Relaxed structures: Hf2RhAu3

Superlattices of Hf2RhAu3 and Ti2RhAu3 were built with (001) interfaces. Each has n planes of Hf and then n of Ti, and n was varied. Each stands free: its atoms and lattice relaxed, so the two kinds of layer share one in-plane lattice. The two pure crystals are given unstrained, in the same structure.

Hf2RhAu3 (P4mm), relaxed in rMS-RPBEl (VASP):
{"group": "P4mm", "cell": {"a": 3.491, "c": 8.639}, "sites": [["Au", "1a", 0, 0, 0.6585], ["Au", "1b", 0.5, 0.5, 0.1585], ["Au", "1b", 0.5, 0.5, 0.8287], ["Hf", "1a", 0, 0, 0.9996], ["Hf", "1b", 0.5, 0.5, 0.4817], ["Rh", "1a", 0, 0, 0.3309]]}

HfTiRhAu3 (P4mm), 1 + 1 superlattice, relaxed in PBEsol (GPAW):
{"group": "P4mm", "cell": {"a": 3.421, "c": 8.608}, "sites": [["Au", "1a", 0, 0, 0.6606], ["Au", "1b", 0.5, 0.5, 0.1536], ["Au", "1b", 0.5, 0.5, 0.8345], ["Hf", "1b", 0.5, 0.5, 0.4804], ["Rh", "1a", 0, 0, 0.3281], ["Ti", "1a", 0, 0, 0.0008]]}

HfTiRhAu3 (P4mm), 1 + 1 superlattice, relaxed in rMS-RPBEl (VASP):
{"group": "P4mm", "cell": {"a": 3.429, "c": 8.589}, "sites": [["Au", "1a", 0, 0, 0.6614], ["Au", "1b", 0.5, 0.5, 0.1538], ["Au", "1b", 0.5, 0.5, 0.8338], ["Hf", "1b", 0.5, 0.5, 0.481], ["Rh", "1a", 0, 0, 0.3273], ["Ti", "1a", 0, 0, 0.0006]]}

HfTiRhAu3 (P4mm), 2 + 2 superlattice, relaxed in r2SCAN (VASP):
{"group": "P4mm", "cell": {"a": 3.441, "c": 17.222}, "sites": [["Au", "1a", 0, 0, 0.3331], ["Au", "1a", 0, 0, 0.823], ["Au", "1b", 0.5, 0.5, 0.0785], ["Au", "1b", 0.5, 0.5, 0.4204], ["Au", "1b", 0.5, 0.5, 0.5802], ["Au", "1b", 0.5, 0.5, 0.9104], ["Hf", "1a", 0, 0, 0.9969], ["Hf", "1b", 0.5, 0.5, 0.2427], ["Rh", "1a", 0, 0, 0.1677], ["Rh", "1a", 0, 0, 0.6646], ["Ti", "1a", 0, 0, 0.5035], ["Ti", "1b", 0.5, 0.5, 0.7369]]}

HfTiRhAu3 (P4mm), 2 + 2 superlattice, relaxed in PBEsol (GPAW):
{"group": "P4mm", "cell": {"a": 3.426, "c": 17.177}, "sites": [["Au", "1a", 0, 0, 0.3334], ["Au", "1a", 0, 0, 0.8228], ["Au", "1b", 0.5, 0.5, 0.0789], ["Au", "1b", 0.5, 0.5, 0.4205], ["Au", "1b", 0.5, 0.5, 0.5805], ["Au", "1b", 0.5, 0.5, 0.9098], ["Hf", "1a", 0, 0, 0.9967], ["Hf", "1b", 0.5, 0.5, 0.2431], ["Rh", "1a", 0, 0, 0.1674], ["Rh", "1a", 0, 0, 0.6646], ["Ti", "1a", 0, 0, 0.5035], ["Ti", "1b", 0.5, 0.5, 0.7368]]}

HfTiRhAu3 (P4mm), 2 + 2 superlattice, relaxed in rMS-RPBEl (VASP):
{"group": "P4mm", "cell": {"a": 3.435, "c": 17.145}, "sites": [["Au", "1a", 0, 0, 0.3338], ["Au", "1a", 0, 0, 0.8236], ["Au", "1b", 0.5, 0.5, 0.0788], ["Au", "1b", 0.5, 0.5, 0.4199], ["Au", "1b", 0.5, 0.5, 0.58], ["Au", "1b", 0.5, 0.5, 0.9101], ["Hf", "1a", 0, 0, 0.9969], ["Hf", "1b", 0.5, 0.5, 0.2433], ["Rh", "1a", 0, 0, 0.1673], ["Rh", "1a", 0, 0, 0.6641], ["Ti", "1a", 0, 0, 0.5032], ["Ti", "1b", 0.5, 0.5, 0.737]]}

Ti2RhAu3 (P4mm), relaxed in PBEsol (GPAW):
{"group": "P4mm", "cell": {"a": 3.345, "c": 8.581}, "sites": [["Au", "1a", 0, 0, 0.6537], ["Au", "1b", 0.5, 0.5, 0.1584], ["Au", "1b", 0.5, 0.5, 0.8333], ["Rh", "1a", 0, 0, 0.3356], ["Ti", "1a", 0, 0, 0.9994], ["Ti", "1b", 0.5, 0.5, 0.4775]]}

Ti2RhAu3 (P4mm), relaxed in rMS-RPBEl (VASP):
{"group": "P4mm", "cell": {"a": 3.362, "c": 8.552}, "sites": [["Au", "1a", 0, 0, 0.6553], ["Au", "1b", 0.5, 0.5, 0.1579], ["Au", "1b", 0.5, 0.5, 0.8324], ["Rh", "1a", 0, 0, 0.3338], ["Ti", "1a", 0, 0, 0.9998], ["Ti", "1b", 0.5, 0.5, 0.4788]]}
